Crystal record: Ti2Ta2Ru5Ni (P4mm)

Ti2Ta2Ru5Ni was built from Ti2Ta2Co5Ni (P4mm; itself made from Ti4Co5Ni by substitution) by replacing Co by Ru.

We optimised the atoms and lattice with plane-wave PBEsol in VASP, keeping the symmetry. We then ran r2SCAN (VASP) on the result. For comparison we relaxed it with the machine-learned potential PET-OMat-S.

Computing times, on virtual CPUs of a shared Intel Xeon server
Method | k-points | One run
PBEsol (VASP) | 11×11×3 | 2.6 min on 8 CPUs
r2SCAN (VASP) | 11×11×3 | 16 min on 6 CPUs
PET-OMat-S | n/a | under 1 s on 1 CPU
One run is the wall time to compute the 10-atom cell from scratch, at fixed geometry with those k-points, plus any analysis of its bands, orbitals and charges, which differs between methods.

A machine-learned potential finds that this structure, once disturbed, distorts and gains at least 5 meV per atom. The density of states is a broadened average over interpolated bands, and can be 20% or more from the value at the Fermi level itself. The spins were started parallel, and another order may lie lower.

data_Ti2Ta2Ru5Ni
_symmetry_space_group_name_H-M 'P4mm'
_symmetry_Int_Tables_number 99
_cell_length_a 3.105
_cell_length_b 3.105
_cell_length_c 14.816
_cell_angle_alpha 90
_cell_angle_beta 90
_cell_angle_gamma 90
loop_
_atom_site_label
_atom_site_fract_x
_atom_site_fract_y
_atom_site_fract_z
Ti1 0.5 0.5 0.3953
Ti2 0.5 0.5 0.819
Ru1 0 0 0.9106
Ru2 0 0 0.0876
Ru3 0 0 0.2948
Ru4 0 0 0.4982
Ru5 0 0 0.7087
Ni1 0.5 0.5 0.9961
Ta1 0.5 0.5 0.1835
Ta2 0.5 0.5 0.6061

Property | PBEsol | PET-OMat-S | r2SCAN
Formation energy (eV/atom) | −0.402 | −0.405 | n/a
Spin moment per atom (μB) | 0.06 | n/a | 0.11
Volume per atom (Å³) | 14.29 | 14.79 | n/a
Bulk modulus (GPa) | n/a | 217 | n/a
Density of states at E_F (states/eV per atom) | 0.73 | n/a | 0.56

It has no band gap in PBEsol, and the states at the Fermi level are mainly Ru d and Ni d.

At 0 K, PET-OMat-S finds it unstable, with imaginary vibration in a supercell of 40 atoms (down to 64i cm⁻¹).